Relaxed structures: Li2Te

In Li2Te, every Li atom was replaced by Na, K or Rb. Each began in the structure of Li2Te, and the atoms and the lattice relaxed within its symmetry.

Li2Te (P4/nmm), relaxed in HSE06 (VASP):
{"group": "P4/nmm", "origin": 2, "cell": {"a": 4.268, "c": 6.973}, "sites": [["Li", "2a", 0.25, 0.75, 0], ["Li", "2c", 0.25, 0.25, 0.6459], ["Te", "2c", 0.25, 0.25, 0.2486]]}

Li2Te (P4/nmm), relaxed in PBEsol (VASP):
{"group": "P4/nmm", "origin": 2, "cell": {"a": 4.232, "c": 6.945}, "sites": [["Li", "2a", 0.25, 0.75, 0], ["Li", "2c", 0.25, 0.25, 0.6493], ["Te", "2c", 0.25, 0.25, 0.2507]]}

Li2Te (P4/nmm), relaxed in r2SCAN (VASP):
{"group": "P4/nmm", "origin": 2, "cell": {"a": 4.291, "c": 6.986}, "sites": [["Li", "2a", 0.25, 0.75, 0], ["Li", "2c", 0.25, 0.25, 0.6474], ["Te", "2c", 0.25, 0.25, 0.2484]]}

Li2Te (P4/nmm), relaxed in LDA (GPAW):
{"group": "P4/nmm", "origin": 2, "cell": {"a": 4.181, "c": 6.855}, "sites": [["Li", "2a", 0.25, 0.75, 0], ["Li", "2c", 0.25, 0.25, 0.6494], ["Te", "2c", 0.25, 0.25, 0.2512]]}

Li2Te (P4/nmm), relaxed in SG4 (VASP):
{"group": "P4/nmm", "origin": 2, "cell": {"a": 4.219, "c": 6.924}, "sites": [["Li", "2a", 0.25, 0.75, 0], ["Li", "2c", 0.25, 0.25, 0.6523], ["Te", "2c", 0.25, 0.25, 0.2519]]}

Li2Te (P4/nmm), relaxed in PBEsol+D3 (SIESTA):
{"group": "P4/nmm", "origin": 2, "cell": {"a": 4.2, "c": 6.829}, "sites": [["Li", "2a", 0.25, 0.75, 0], ["Li", "2c", 0.25, 0.25, 0.6587], ["Te", "2c", 0.25, 0.25, 0.253]]}

Na2Te (P4/nmm), relaxed in HSE06 (VASP):
{"group": "P4/nmm", "origin": 2, "cell": {"a": 4.733, "c": 8.017}, "sites": [["Na", "2a", 0.25, 0.75, 0], ["Na", "2c", 0.25, 0.25, 0.6355], ["Te", "2c", 0.25, 0.25, 0.2486]]}

Na2Te (P4/nmm), relaxed in PBEsol (VASP):
{"group": "P4/nmm", "origin": 2, "cell": {"a": 4.691, "c": 8.002}, "sites": [["Na", "2a", 0.25, 0.75, 0], ["Na", "2c", 0.25, 0.25, 0.6367], ["Te", "2c", 0.25, 0.25, 0.2502]]}

Na2Te (P4/nmm), relaxed in r2SCAN (VASP):
{"group": "P4/nmm", "origin": 2, "cell": {"a": 4.719, "c": 8.008}, "sites": [["Na", "2a", 0.25, 0.75, 0], ["Na", "2c", 0.25, 0.25, 0.636], ["Te", "2c", 0.25, 0.25, 0.2486]]}

Na2Te (P4/nmm), relaxed in LDA (GPAW):
{"group": "P4/nmm", "origin": 2, "cell": {"a": 4.595, "c": 7.854}, "sites": [["Na", "2a", 0.25, 0.75, 0], ["Na", "2c", 0.25, 0.25, 0.6383], ["Te", "2c", 0.25, 0.25, 0.2514]]}

Na2Te (P4/nmm), relaxed in SG4 (VASP):
{"group": "P4/nmm", "origin": 2, "cell": {"a": 4.689, "c": 8.017}, "sites": [["Na", "2a", 0.25, 0.75, 0], ["Na", "2c", 0.25, 0.25, 0.6372], ["Te", "2c", 0.25, 0.25, 0.2507]]}

Na2Te (P4/nmm), relaxed in PBEsol+D3 (SIESTA):
{"group": "P4/nmm", "origin": 2, "cell": {"a": 4.627, "c": 7.975}, "sites": [["Na", "2a", 0.25, 0.75, 0], ["Na", "2c", 0.25, 0.25, 0.6365], ["Te", "2c", 0.25, 0.25, 0.2517]]}

K2Te (P4/nmm), relaxed in HSE06 (VASP):
{"group": "P4/nmm", "origin": 2, "cell": {"a": 5.302, "c": 9.037}, "sites": [["K", "2a", 0.25, 0.75, 0], ["K", "2c", 0.25, 0.25, 0.6301], ["Te", "2c", 0.25, 0.25, 0.2468]]}

K2Te (P4/nmm), relaxed in PBEsol (VASP):
{"group": "P4/nmm", "origin": 2, "cell": {"a": 5.213, "c": 8.964}, "sites": [["K", "2a", 0.25, 0.75, 0], ["K", "2c", 0.25, 0.25, 0.6312], ["Te", "2c", 0.25, 0.25, 0.2482]]}

K2Te (P4/nmm), relaxed in r2SCAN (VASP):
{"group": "P4/nmm", "origin": 2, "cell": {"a": 5.276, "c": 9.041}, "sites": [["K", "2a", 0.25, 0.75, 0], ["K", "2c", 0.25, 0.25, 0.6313], ["Te", "2c", 0.25, 0.25, 0.2476]]}

K2Te (P4/nmm), relaxed in LDA (GPAW):
{"group": "P4/nmm", "origin": 2, "cell": {"a": 5.047, "c": 8.795}, "sites": [["K", "2a", 0.25, 0.75, 0], ["K", "2c", 0.25, 0.25, 0.6327], ["Te", "2c", 0.25, 0.25, 0.2508]]}

K2Te (P4/nmm), relaxed in SG4 (VASP):
{"group": "P4/nmm", "origin": 2, "cell": {"a": 5.235, "c": 8.993}, "sites": [["K", "2a", 0.25, 0.75, 0], ["K", "2c", 0.25, 0.25, 0.6313], ["Te", "2c", 0.25, 0.25, 0.248]]}

K2Te (P4/nmm), relaxed in PBEsol+D3 (SIESTA):
{"group": "P4/nmm", "origin": 2, "cell": {"a": 5.132, "c": 9.009}, "sites": [["K", "2a", 0.25, 0.75, 0], ["K", "2c", 0.25, 0.25, 0.6296], ["Te", "2c", 0.25, 0.25, 0.2493]]}

Rb2Te (P4/nmm), relaxed in HSE06 (VASP):
{"group": "P4/nmm", "origin": 2, "cell": {"a": 5.538, "c": 9.413}, "sites": [["Rb", "2a", 0.25, 0.75, 0], ["Rb", "2c", 0.25, 0.25, 0.6295], ["Te", "2c", 0.25, 0.25, 0.2468]]}

Rb2Te (P4/nmm), relaxed in PBEsol (VASP):
{"group": "P4/nmm", "origin": 2, "cell": {"a": 5.427, "c": 9.32}, "sites": [["Rb", "2a", 0.25, 0.75, 0], ["Rb", "2c", 0.25, 0.25, 0.6309], ["Te", "2c", 0.25, 0.25, 0.2485]]}

Rb2Te (P4/nmm), relaxed in r2SCAN (VASP):
{"group": "P4/nmm", "origin": 2, "cell": {"a": 5.508, "c": 9.438}, "sites": [["Rb", "2a", 0.25, 0.75, 0], ["Rb", "2c", 0.25, 0.25, 0.6311], ["Te", "2c", 0.25, 0.25, 0.2481]]}

Rb2Te (P4/nmm), relaxed in LDA (GPAW):
{"group": "P4/nmm", "origin": 2, "cell": {"a": 5.27, "c": 9.175}, "sites": [["Rb", "2a", 0.25, 0.75, 0], ["Rb", "2c", 0.25, 0.25, 0.6326], ["Te", "2c", 0.25, 0.25, 0.2511]]}

Rb2Te (P4/nmm), relaxed in SG4 (VASP):
{"group": "P4/nmm", "origin": 2, "cell": {"a": 5.454, "c": 9.345}, "sites": [["Rb", "2a", 0.25, 0.75, 0], ["Rb", "2c", 0.25, 0.25, 0.6309], ["Te", "2c", 0.25, 0.25, 0.2481]]}

Rb2Te (P4/nmm), relaxed in PBEsol+D3 (SIESTA):
{"group": "P4/nmm", "origin": 2, "cell": {"a": 5.356, "c": 9.366}, "sites": [["Rb", "2a", 0.25, 0.75, 0], ["Rb", "2c", 0.25, 0.25, 0.6294], ["Te", "2c", 0.25, 0.25, 0.2493]]}
